Relaxed structures: SrCrO4

In SrCrO4, one Sr atom in 4 was replaced by Y or Ba. All runs used one cell of 24 atoms, in which the atoms and the lattice relaxed.

Y substituting for Sr in SrCrO4 (P21/c), 1 in 4, spin-polarized, relaxed in PBEsol (Quantum ESPRESSO):
24
Lattice="-6.6516 -0.083 0.0065 -1.5803 -0.0123 -6.7451 -0.091 -7.2355 0.0083" pbc="T T T"
O -2.791 -2.972 -6.63
O -2.842 -5.579 -6.056
O -4.708 -1.24 -5.957
Cr -3.827 -2.527 -5.423
O -7.565 -7.279 -5.055
Sr -7.189 -2.563 -5.144
O -4.908 -3.704 -5.028
Sr -5.274 -6.189 -4.921
Cr -2.009 -6.025 -4.694
O -2.866 -2.121 -4.164
O -1.179 -4.759 -3.978
O -3.118 -6.584 -3.628
O -5.377 -0.871 -3.252
O -5.512 -5.15 -2.599
O -0.669 -2.444 -2.438
Cr -6.397 -1.179 -2.006
Sr -3.082 -1.249 -1.848
O -0.859 -7.035 -1.71
O -3.125 -3.895 -1.691
Y -0.86 -4.625 -1.492
Cr -4.418 -4.916 -1.347
O -3.796 -6.319 -0.765
O -5.437 -1.547 -0.739
O -5.506 -4.351 -0.196

Ba substituting for Sr in SrCrO4 (P21/c), 1 in 4, relaxed in PBEsol (Quantum ESPRESSO):
24
Lattice="-6.783 0.0455 -0.0143 -1.6329 0.018 -6.943 0.0499 -7.4487 0.0074" pbc="T T T"
O -2.896 -2.872 -6.75
O -4.848 -1.14 -6.091
O -2.891 -5.876 -6.013
Cr -3.943 -2.428 -5.566
Sr -7.382 -2.513 -5.436
O -7.626 0.036 -5.281
O -5.001 -3.643 -5.214
Sr -5.245 -6.218 -5.053
Cr -1.825 -6.247 -4.827
O -7.659 -4.907 -4.438
O -3.003 -2.048 -4.278
O -2.72 -6.64 -3.511
O -5.439 -0.58 -3.246
O -7.286 -2.478 -2.814
O -5.366 -5.316 -2.665
Cr -6.47 -1.212 -2.136
Sr -3.194 -1.105 -1.871
O -3.449 -3.659 -1.74
Ba -1.079 -4.939 -1.614
O -0.81 -0.167 -1.618
Cr -4.476 -4.887 -1.364
O -5.511 -1.684 -0.889
O -3.565 -6.161 -0.803
O -5.541 -4.443 -0.203
